Relaxed structures from a DFT study of As on B's site in BP (F-43m)

They can include metastable forms and reference structures, such as a clean host or a free molecule. Learned potentials proposed many of the starting structures, and made any amorphous part.

A periodic cell (AsB26P27), relaxed in DD-RSH-CAM:
54
Lattice="-6.8043 0 6.8043 0 6.8043 6.8043 -6.8043 6.8043 0" pbc="T T T"
B -2.282 2.285 0.023
B -4.506 4.507 0.023
As -6.797 6.799 0.068
B -6.788 4.504 2.286
B -9.091 6.802 2.289
P -3.394 3.396 3.389
P -5.666 5.671 3.37
P -7.926 7.924 3.37
B -6.787 2.285 4.515
B -9.058 4.536 4.537
B -4.533 4.534 4.524
B -11.311 6.804 4.514
B -6.796 6.798 4.522
B -2.282 6.792 4.514
B -9.059 9.062 4.524
B -4.534 9.06 4.537
B -6.805 11.311 4.515
P -5.654 3.403 5.656
P -7.929 5.667 5.654
P -3.4 5.657 5.655
P -10.192 7.939 5.655
P -5.663 7.929 5.654
P -7.938 10.192 5.656
B -4.493 2.299 6.791
B -6.792 4.534 6.796
B -9.061 6.803 6.796
B -4.531 6.792 6.795
B -6.8 9.062 6.796
B -9.099 11.297 6.791
P -7.926 3.401 7.926
P -10.195 5.671 7.927
P -5.658 5.66 7.922
P -7.934 7.936 7.922
P -3.397 7.924 7.926
P -10.198 10.2 7.923
P -5.667 10.194 7.926
P -12.249 8.148 8.084
P -8.147 12.252 8.084
B -6.804 2.288 9.091
B -9.062 4.534 9.071
B -11.306 6.794 9.093
B -6.796 6.798 9.06
B -9.063 9.068 9.07
B -4.53 9.061 9.071
B -11.334 11.332 9.07
P -7.929 5.667 10.19
P -10.199 7.933 10.194
P -5.664 7.929 10.19
P -12.467 10.199 10.196
P -7.93 10.201 10.196
P -10.198 12.467 10.194
P -8.074 8.074 12.324
P -12.323 12.327 12.325
P -10.198 10.2 12.456
